Relaxed structures: Mg2PSb3

In Mg2PSb3, every P atom was replaced by V, As or Nb. Each began in the structure of Mg2PSb3, and the atoms and the lattice relaxed within its symmetry.

Mg2VSb3 (Cmcm), relaxed in PBEsol (VASP):
{"group": "Cmcm", "cell": {"a": 12.256, "b": 8.892, "c": 5.746}, "sites": [["Mg", "8g", 0.1335, 0.2337, 0.25], ["Sb", "4b", 0, 0.5, 0], ["Sb", "8g", 0.1665, 0.0956, 0.75], ["V", "4c", 0, 0.2652, 0.75]]}

Mg2AsSb3 (Cmc21), relaxed in PBEsol (VASP):
{"group": "Cmc2_1", "cell": {"a": 13.765, "b": 7.701, "c": 7.238}, "sites": [["As", "4a", 0, 0.3618, 0.9726], ["Mg", "8b", 0.1683, 0.1357, 0.4731], ["Sb", "4a", 0, 0.3149, 0.6006], ["Sb", "8b", 0.1579, 0.2098, 0.0934]]}

Mg2NbSb3 (Cmcm), relaxed in PBEsol (VASP):
{"group": "Cmcm", "cell": {"a": 14.104, "b": 7.075, "c": 5.678}, "sites": [["Mg", "8e", 0.1719, 0.5, 0], ["Nb", "4c", 0, 0.3456, 0.75], ["Sb", "4c", 0, 0.2608, 0.25], ["Sb", "8g", 0.1552, 0.1131, 0.75]]}

Mg2VSb3 (Cmc21), held on the lattice of Mg2PSb3, spin-polarized, relaxed in r2SCAN (VASP):
{"group": "Cmc2_1", "cell": {"a": 13.562, "b": 7.68, "c": 7.19}, "sites": [["Mg", "8b", 0.1536, 0.0647, 0.8833], ["Sb", "4a", 0, 0.2132, 0.5906], ["Sb", "8b", 0.1432, 0.3269, 0.2158], ["V", "4a", 0, 0.4521, 0.9175]]}

Mg2VSb3 (Cmc21), held on the lattice of Mg2PSb3, spin-polarized, relaxed in PBEsol (VASP):
{"group": "Cmc2_1", "cell": {"a": 13.575, "b": 7.644, "c": 7.085}, "sites": [["Mg", "8b", 0.1478, 0.068, 0.8926], ["Sb", "4a", 0, 0.2158, 0.5992], ["Sb", "8b", 0.1392, 0.3593, 0.2012], ["V", "4a", 0, 0.4509, 0.9196]]}
